Relaxed structures: TaVPt4Ni2

In TaVPt4Ni2, every Pt atom was replaced by Pd or Au. Each began in the structure of TaVPt4Ni2, and the atoms and the lattice relaxed within its symmetry.

TaVPd4Ni2 (C222), spin-polarized, relaxed in PBEsol:
{"group": "C222", "cell": {"a": 5.306, "b": 7.682, "c": 5.309}, "sites": [["Ni", "4k", 0.25, 0.25, 0.7526], ["Pd", "2b", 0, 0.5, 0], ["Pd", "2d", 0, 0, 0.5], ["Pd", "4k", 0.25, 0.25, 0.2446], ["Ta", "2c", 0, 0.5, 0.5], ["V", "2a", 0, 0, 0]]}

TaVAu4Ni2 (C222), spin-polarized, relaxed in PBEsol:
{"group": "C222", "cell": {"a": 5.526, "b": 7.787, "c": 5.542}, "sites": [["Au", "2b", 0, 0.5, 0], ["Au", "2d", 0, 0, 0.5], ["Au", "4k", 0.25, 0.25, 0.2448], ["Ni", "4k", 0.25, 0.25, 0.7448], ["Ta", "2c", 0, 0.5, 0.5], ["V", "2a", 0, 0, 0]]}

TaVAu4Ni2 (C222), held on the lattice of TaVPt4Ni2, spin-polarized, relaxed in r2SCAN:
{"group": "C222", "cell": {"a": 5.355, "b": 7.852, "c": 5.355}, "sites": [["Au", "2b", 0, 0.5, 0], ["Au", "2d", 0, 0, 0.5], ["Au", "4k", 0.25, 0.25, 0.2443], ["Ni", "4k", 0.25, 0.25, 0.7441], ["Ta", "2c", 0, 0.5, 0.5], ["V", "2a", 0, 0, 0]]}

TaVAu4Ni2 (C222), held on the lattice of TaVPt4Ni2, spin-polarized, relaxed in PBEsol:
{"group": "C222", "cell": {"a": 5.335, "b": 7.779, "c": 5.335}, "sites": [["Au", "2b", 0, 0.5, 0], ["Au", "2d", 0, 0, 0.5], ["Au", "4k", 0.25, 0.25, 0.2441], ["Ni", "4k", 0.25, 0.25, 0.746], ["Ta", "2c", 0, 0.5, 0.5], ["V", "2a", 0, 0, 0]]}
